Relaxed structures: Li2CdGe

One point defect at a time was put into Li2CdGe: Cd-on-Li antisite; Ge vacancy. The perfect cell has 32 atoms. Its lattice was held, and the atoms relaxed.

Li2CdGe (Fm-3m), relaxed in r2SCAN (VASP):
{"group": "Fm-3m", "cell": {"a": 6.379}, "sites": [["Cd", "4a", 0, 0, 0], ["Ge", "4b", 0, 0, 0.5], ["Li", "8c", 0.25, 0.25, 0.25]]}

A neutral Cd-on-Li antisite in Li2CdGe (Fm-3m), 32-atom cell, relaxed in r2SCAN (VASP):
{"group": "F-43m", "cell": {"a": 12.757}, "sites": [["Cd", "4d", 0.25, 0.25, 0.75], ["Cd", "16e", 0.118, 0.118, 0.618], ["Cd", "16e", 0.1249, 0.1249, 0.1249], ["Ge", "16e", 0.1203, 0.1203, 0.8797], ["Ge", "16e", 0.124, 0.124, 0.376], ["Li", "4a", 0, 0, 0], ["Li", "4b", 0, 0, 0.5], ["Li", "4c", 0.25, 0.25, 0.25], ["Li", "24f", 0, 0, 0.2486], ["Li", "24g", 0.0022, 0.25, 0.75]]}

A neutral Cd-on-Li antisite in Li2CdGe (Fm-3m), 32-atom cell, relaxed in PBEsol (GPAW):
{"group": "F-43m", "cell": {"a": 12.715}, "sites": [["Cd", "4d", 0.25, 0.25, 0.75], ["Cd", "16e", 0.119, 0.119, 0.619], ["Cd", "16e", 0.125, 0.125, 0.125], ["Ge", "16e", 0.1205, 0.1205, 0.8795], ["Ge", "16e", 0.1241, 0.1241, 0.3759], ["Li", "4a", 0, 0, 0], ["Li", "4b", 0, 0, 0.5], ["Li", "4c", 0.25, 0.25, 0.25], ["Li", "24f", 0, 0, 0.2491], ["Li", "24g", 0.0018, 0.25, 0.75]]}

A neutral Ge vacancy in Li2CdGe (Fm-3m), 32-atom cell, relaxed in r2SCAN (VASP):
{"group": "Fm-3m", "cell": {"a": 12.757}, "sites": [["Cd", "8c", 0.25, 0.25, 0.25], ["Cd", "24e", 0, 0, 0.2436], ["Ge", "4a", 0, 0, 0], ["Ge", "24d", 0, 0.25, 0.25], ["Li", "32f", 0.1252, 0.1252, 0.3748], ["Li", "32f", 0.1262, 0.1262, 0.1262]]}

A neutral Ge vacancy in Li2CdGe (Fm-3m), 32-atom cell, relaxed in PBEsol (GPAW):
{"group": "Fm-3m", "cell": {"a": 12.715}, "sites": [["Cd", "8c", 0.25, 0.25, 0.25], ["Cd", "24e", 0, 0, 0.2431], ["Ge", "4a", 0, 0, 0], ["Ge", "24d", 0, 0.25, 0.25], ["Li", "32f", 0.1238, 0.1238, 0.3762], ["Li", "32f", 0.1265, 0.1265, 0.1265]]}
